Relaxed structures: Al3Co

Films of Al3Co with (111) faces were cut to different thicknesses. Each has the bulk's composition, and bare surfaces. The in-plane lattice was held at the bulk's, and all atoms relaxed.

The (111) surface of Al3Co (Pm-3m), 4.3 Å film, relaxed in LDA (GPAW):
8
Lattice="5.2739 0 0 -2.637 4.5674 0 0 0 15.1546" pbc="T T F"
Al 1.335 0.771 6.42
Al 3.939 0.771 6.42
Al 2.637 3.026 6.42
Co 0 3.045 6.693
Co 2.637 1.522 8.462
Al 0 1.541 8.735
Al -1.302 3.797 8.735
Al 1.302 3.797 8.735

The (111) surface of Al3Co (Pm-3m), 6.5 Å film, relaxed in LDA (GPAW):
12
Lattice="5.2739 0 0 -2.637 4.5674 0 0 0 17.3091" pbc="T T F"
Al 1.337 0.772 6.391
Al 3.937 0.772 6.391
Al 2.637 3.023 6.391
Co 0 3.045 6.7
Al 0 1.522 8.655
Co 2.637 1.522 8.655
Al -1.318 3.806 8.655
Al 1.318 3.806 8.655
Co 0 0 10.609
Al 2.637 0.021 10.918
Al 1.337 2.273 10.918
Al 3.937 2.273 10.918

The (111) surface of Al3Co (Pm-3m), 8.6 Å film, relaxed in LDA (GPAW):
16
Lattice="5.2739 0 0 -2.637 4.5674 0 0 0 19.4637" pbc="T T F"
Al 1.341 0.774 6.389
Al 3.933 0.774 6.389
Al 2.637 3.019 6.389
Co 0 3.045 6.691
Al 0 1.52 8.632
Al -1.321 3.808 8.632
Al 1.321 3.808 8.632
Co 2.637 1.522 8.733
Co 0 0 10.731
Al 2.637 0.003 10.832
Al 1.321 2.282 10.832
Al 3.953 2.282 10.832
Co 0 3.045 12.773
Al 1.296 0.748 13.075
Al 3.978 0.748 13.075
Al 2.637 3.07 13.075

The (111) surface of Al3Co (Pm-3m), 10.8 Å film, relaxed in LDA (GPAW):
20
Lattice="5.2739 0 0 -2.637 4.5674 0 0 0 21.6183" pbc="T T F"
Al 1.341 0.774 6.385
Al 3.932 0.774 6.385
Al 2.637 3.018 6.385
Co 0 3.045 6.687
Al 0 1.516 8.623
Al -1.324 3.809 8.623
Al 1.324 3.809 8.623
Co 2.637 1.522 8.765
Co 0 0 10.809
Al 2.637 0 10.809
Al -1.318 2.284 10.809
Al 1.318 2.284 10.809
Co 0 3.045 12.853
Al 1.313 0.758 12.995
Al 3.961 0.758 12.995
Al 2.637 3.051 12.995
Co 2.637 1.522 14.931
Al 0 1.549 15.233
Al -1.296 3.793 15.233
Al 1.296 3.793 15.233
